Monoclinic Bi3SbSeS2Te3 from first principles

Bi3SbSeS2Te3 was derived from Bi3SbS3Te3 (Cm; itself made from Bi2Te3 by substitution) by replacing 33.3% of the S by Se in an ordered pattern.

How was it computed?
We optimised the atoms and lattice with plane-wave PBE+D3(BJ) in VASP, keeping the symmetry. We then ran the hybrid HSE06@PBE (GPAW) on the result.

Computing times, on virtual CPUs of a shared server
Method | k-points | One run
PBE+D3(BJ) (VASP) | 6×4×6 | not given
r2SCAN+D3(BJ) (VASP) | 6×4×6 | not given
HSE06@PBE (GPAW) | 3×2×3 | 5 min on 4 CPUs
One run is the wall time to compute the 10-atom cell from scratch, at fixed geometry with those k-points, plus any analysis of its bands, orbitals and charges, which differs between methods.

Spin-orbit coupling is left out of the properties listed below, though the crystal holds Bi and Te. The formation energy's elemental references include the S8 molecule.

Where are the atoms?
The crystal is monoclinic (Cm). Its primitive cell in JSON:
{"lattice_angstrom": [[0.0, 4.1992, 0.0], [-0.9222, 0.0, 7.1822], [9.8847, -2.0996, -0.1394]], "species": ["Se", "S", "S", "Sb", "Te", "Te", "Te", "Bi", "Bi", "Bi"], "fractional": [[0.1857, 0.393, 0.3713], [0.6761, 0.9119, 0.3522], [0.8235, 0.6028, 0.6471], [0.6113, 0.2017, 0.2227], [0.0021, 0.0067, 0.0041], [0.3021, 0.0892, 0.6041], [0.5058, 0.4965, 0.0115], [0.8902, 0.3014, 0.7804], [0.3975, 0.7867, 0.7949], [0.1058, 0.7101, 0.2115]]}

What does the calculation predict?
Property | PBE+D3(BJ) | HSE06@PBE
Band gap (eV) | 0.54 | 0.94
Formation energy (eV/atom) | −0.267 | n/a
Volume per atom (Å³) | 29.76 | n/a

In PBE+D3(BJ) the gap is direct; the valence edge is mainly S p and Te p; the conduction edge is mainly Bi p and Sb p.

What is known of its stability?
At 0 K, the machine-learned potential PET-MAD-S 1.6+D3(BJ) finds no imaginary vibration in a supercell of 80 atoms.